Relaxed structures: BiSbTe3

In BiSbTe3, one Sb atom in 7 was replaced by Zn or Ge. All runs used one cell of 35 atoms, in which the atoms and the lattice relaxed.

BiSbTe3 (R3m), relaxed in PBE+D3(BJ) (VASP):
{"group": "R3m", "cell": {"a": 4.329, "c": 30.014}, "sites": [["Bi", "3a", 0, 0, 0.3995], ["Sb", "3a", 0, 0, 0.6001], ["Te", "3a", 0, 0, 0.2107], ["Te", "3a", 0, 0, 0.7919], ["Te", "3a", 0, 0, 0.9979]]}

Zn substituting for Sb in BiSbTe3 (R3m), 1 in 7, relaxed in PBE+D3(BJ) (VASP):
{"group": "R3", "cell": {"a": 11.365, "c": 30.026}, "sites": [["Bi", "3a", 0, 0, 0.8853], ["Bi", "9b", 0.0473, 0.2388, 0.5523], ["Bi", "9b", 0.136, 0.7067, 0.8877], ["Sb", "9b", 0.0504, 0.2408, 0.3523], ["Sb", "9b", 0.1428, 0.7162, 0.6854], ["Te", "3a", 0, 0, 0.075], ["Te", "3a", 0, 0, 0.2874], ["Te", "3a", 0, 0, 0.4925], ["Te", "9b", 0.0433, 0.2349, 0.1607], ["Te", "9b", 0.0461, 0.23, 0.7384], ["Te", "9b", 0.0474, 0.2385, 0.9541], ["Te", "9b", 0.1422, 0.7139, 0.4928], ["Te", "9b", 0.143, 0.7156, 0.0754], ["Te", "9b", 0.1517, 0.7124, 0.2899], ["Zn", "3a", 0, 0, 0.6931]]}

Ge substituting for Sb in BiSbTe3 (R3m), 1 in 7, relaxed in PBE+D3(BJ) (VASP):
{"group": "R3", "cell": {"a": 11.378, "c": 30.185}, "sites": [["Bi", "3a", 0, 0, 0.1143], ["Bi", "9b", 0.0444, 0.8073, 0.7797], ["Bi", "9b", 0.142, 0.4284, 0.1139], ["Ge", "3a", 0, 0, 0.3111], ["Sb", "9b", 0.0497, 0.8093, 0.9809], ["Sb", "9b", 0.1422, 0.4255, 0.3143], ["Te", "3a", 0, 0, 0.5066], ["Te", "3a", 0, 0, 0.7121], ["Te", "3a", 0, 0, 0.9253], ["Te", "9b", 0.0473, 0.8103, 0.3792], ["Te", "9b", 0.0474, 0.8091, 0.1732], ["Te", "9b", 0.0481, 0.8096, 0.5917], ["Te", "9b", 0.143, 0.4287, 0.7122], ["Te", "9b", 0.143, 0.4294, 0.5064], ["Te", "9b", 0.1457, 0.4322, 0.9254]]}
